Relaxed structures: PdSe2

One point defect at a time was put into PdSe2: Se vacancy; Se interstitial. The perfect cell has 24 atoms. Its lattice was held, and the atoms relaxed.

PdSe2 (Pbca), relaxed in r2SCAN+rVV10:
{"group": "Pbca", "cell": {"a": 6.204, "b": 6.206, "c": 6.205}, "sites": [["Pd", "4a", 0, 0, 0], ["Se", "8c", 0.1114, 0.1114, 0.6115]]}

A neutral Se vacancy in PdSe2 (Pbca), 24-atom cell, relaxed in r2SCAN+rVV10:
23
Lattice="0 6.2038 6.2062 0 -6.2038 6.2062 6.2053 0 -6.2062" pbc="T T T"
Se 5.529 -0.681 -2.394
Se 2.493 -0.609 -0.61
Se 5.476 -2.344 0.665
Se 5.46 3.727 0.67
Se 2.422 -2.393 2.426
Se 0.758 0.665 2.374
Se 2.403 3.776 2.374
Pd 6.195 -3.113 3.092
Pd 3.077 -0.03 3.137
Pd 6.196 3.092 3.093
Pd 3.086 6.18 3.126
Se 3.772 2.356 3.728
Se 5.476 -0.699 3.777
Se 3.768 -3.831 3.861
Se 0.709 -3.779 5.525
Se 0.674 2.373 5.507
Se 2.49 -0.613 5.593
Pd 3.073 -3.068 6.181
Pd 0.034 -0.025 6.176
Pd 3.079 3.125 6.189
Pd 0.023 6.187 6.183
Se 3.847 0.744 6.951
Se 0.624 0.67 8.563

A neutral Se interstitial in PdSe2 (Pbca), 24-atom cell, relaxed in r2SCAN+rVV10:
25
Lattice="0 6.2038 6.2062 0 -6.2038 6.2062 6.2053 0 -6.2062" pbc="T T T"
Se 5.381 -0.768 -2.385
Se 2.496 -0.712 -0.464
Pd 0.021 0.028 0.032
Pd 6.115 -0.044 -0.031
Se 5.475 3.802 0.563
Se 5.516 -2.445 0.721
Se 3.81 0.797 0.789
Se 2.228 -2.678 2.313
Se 2.534 3.78 2.282
Se 0.4 0.72 2.399
Pd 2.679 0.311 3.087
Pd 0.21 3.074 3.066
Pd 6.109 3.104 3.056
Se 4.377 -1.324 3.199
Se 3.587 -4.034 3.777
Se 3.827 2.457 3.808
Se 2.262 -0.68 5.419
Se 0.654 2.379 5.438
Se 0.686 -3.803 5.463
Pd 3.066 -3.114 6.118
Pd 3.111 3.07 6.167
Se 3.793 0.633 6.713
Se 0.864 0.874 8.31
Pd 3.106 -0.078 9.193
Se 0.272 -0.657 10.088

A neutral Se interstitial in PdSe2 (Pbca), 24-atom cell, relaxed in rVV10:
25
Lattice="0 6.3339 6.3381 0 -6.3339 6.3381 6.3353 0 -6.3381" pbc="T T T"
Se 5.494 -0.799 -2.415
Se 2.562 -0.725 -0.516
Pd 0.02 0.034 0.037
Pd 6.267 -0.045 -0.035
Se 5.572 3.9 0.593
Se 5.615 -2.487 0.74
Se 3.916 0.825 0.782
Se 2.228 -2.661 2.348
Se 2.571 3.858 2.336
Se 0.413 0.727 2.446
Pd 2.732 0.236 3.101
Pd 0.207 3.111 3.135
Pd 6.205 3.167 3.12
Pd 3.177 6.269 3.097
Se 4.517 -1.358 3.27
Se 3.678 -4.075 3.859
Se 3.878 2.446 3.883
Se 2.319 -0.718 5.547
Se 0.689 -3.886 5.565
Se 0.677 2.43 5.559
Pd 3.117 -3.182 6.255
Pd 3.161 3.135 6.291
Se 3.875 0.655 6.891
Se 0.893 0.925 8.474
Se 0.313 -0.658 10.31
